Computed properties of Ti6Co4Si3Ge3 (Amm2)

This crystal was modelled from Hf3Co2Si3 (Cmcm) by replacing 50% of the Si by Ge in an ordered pattern, then replacing Hf by Ti.

The DFT code relaxed the cell in r2SCAN, with the DFT code's soft PAW datasets, plane waves to 500 eV, Gaussian smearing of 0.1 eV. That geometry also served for the hybrid HSE06. A copy was also relaxed with PBEsol.

Computing times, on virtual CPUs of a shared AMD EPYC server
Method | k-points | One run
r2SCAN | 9×9×3 | 2.6 min on 2 CPUs
PBEsol | 9×9×3 | 1.7 min on 2 CPUs
r2SCAN+rVV10 | 9×9×3 | 2.7 min on 1 CPU
HSE06 | 9×9×3 | 2.4 min on 12 CPUs
One run is the wall time to compute the 16-atom cell from scratch, at fixed geometry with those k-points, plus any analysis of its bands, orbitals and charges, which differs between methods.

The properties listed below are for a state with no moment on Co. HSE06 tends to make a metal's bands too wide and its moments too large, so a GGA is often nearer to measurement. The density of states is a broadened average over interpolated bands, and can be 20% or more from the value at the Fermi level itself.

The crystal is orthorhombic (Amm2). Its primitive cell in extended XYZ format, in Å:
16
Lattice="1.854 -4.8603 0 1.854 4.8603 0 0 0 12.3116" pbc="T T T"
Si 1.854 3.365 3.078
Si 1.854 3.781 11.736
Si 1.854 3.781 6.731
Ge 1.854 -3.376 9.234
Ge 1.854 -3.846 0.572
Ge 1.854 -3.846 5.584
Co 1.854 -2.148 7.167
Co 1.854 2.244 5.101
Co 1.854 2.244 1.055
Co 1.854 -2.148 11.301
Ti 1.854 -3.438 3.078
Ti 1.854 3.488 9.234
Ti 1.854 -0.744 1.43
Ti 1.854 0.694 10.918
Ti 1.854 0.694 7.549
Ti 1.854 -0.744 4.726

At 0 K, the machine-learned potential SevenNet-0 finds no imaginary vibration in a supercell of 64 atoms.

Formation energy (eV/atom): r2SCAN gives −0.635, PBEsol gives −0.735
Volume per atom (Å³): r2SCAN gives 13.87, PBEsol gives 13.68
Density of states within 0.4 eV of E_F (states/eV per atom): r2SCAN gives 0.75, HSE06 gives 0.51, PBEsol gives 0.80

It has no band gap in r2SCAN, and the states at the Fermi level are mainly Ti d and Co d. It has none in HSE06 either.